Relaxed structures: Ti4Si3Ge

The amount of Al in strained Ti4Si3Ge was varied, by putting it in place of one Si atom (site 2 of 3) in cells of 32 and 16 atoms. In each cell the atoms and the lattice normal to the strained plane relaxed.

Ti4Si3Ge (P2/m), under -1% of biaxial strain in the (001) plane (on the ordered crystal's own axes), relaxed in PBE (GPAW):
{"group": "P2/m", "cell": {"a": 4.33, "b": 3.616, "c": 7.657, "beta": 94.25}, "sites": [["Ge", "1h", 0.5, 0.5, 0.5], ["Si", "1a", 0, 0, 0], ["Si", "1c", 0, 0, 0.5], ["Si", "1e", 0.5, 0.5, 0], ["Ti", "2m", 0.4985, 0, 0.7567], ["Ti", "2n", 0.0005, 0.5, 0.2471]]}

Al substituting for Si (site 2 of 3) in Ti4Si3Ge (P2/m), under -1% of biaxial strain in the (001) plane (on the ordered crystal's own axes), 8.33% Al, relaxed in PBE (GPAW):
{"group": "C2/m", "cell": {"a": 8.65, "b": 14.464, "c": 8.562, "beta": 116.26}, "sites": [["Al", "2a", 0, 0, 0], ["Ge", "4h", 0, 0.1268, 0.5], ["Ge", "4h", 0, 0.3752, 0.5], ["Si", "2b", 0, 0.5, 0], ["Si", "4f", 0.25, 0.25, 0.5], ["Si", "4g", 0, 0.2468, 0], ["Si", "4i", 0.2431, 0.5, 0.4957], ["Si", "8j", 0.2336, 0.1241, 0.9963], ["Ti", "4i", 0.1283, 0, 0.7509], ["Ti", "4i", 0.1317, 0.5, 0.7582], ["Ti", "8j", 0.1207, 0.374, 0.2425], ["Ti", "8j", 0.127, 0.1266, 0.2561], ["Ti", "8j", 0.1301, 0.2509, 0.7579]]}

Al substituting for Si (site 2 of 3) in Ti4Si3Ge (P2/m), under -1% of biaxial strain in the (001) plane (on the ordered crystal's own axes), 16.7% Al, relaxed in PBE (GPAW):
{"group": "C2/m", "cell": {"a": 8.656, "b": 7.232, "c": 8.628, "beta": 116.49}, "sites": [["Al", "2d", 0, 0.5, 0.5], ["Ge", "4g", 0, 0.2473, 0], ["Si", "2c", 0, 0, 0.5], ["Si", "4f", 0.25, 0.25, 0.5], ["Si", "4i", 0.242, 0.5, 0.9955], ["Ti", "4i", 0.1275, 0.5, 0.2542], ["Ti", "4i", 0.135, 0, 0.2559], ["Ti", "8j", 0.1239, 0.2418, 0.7519]]}
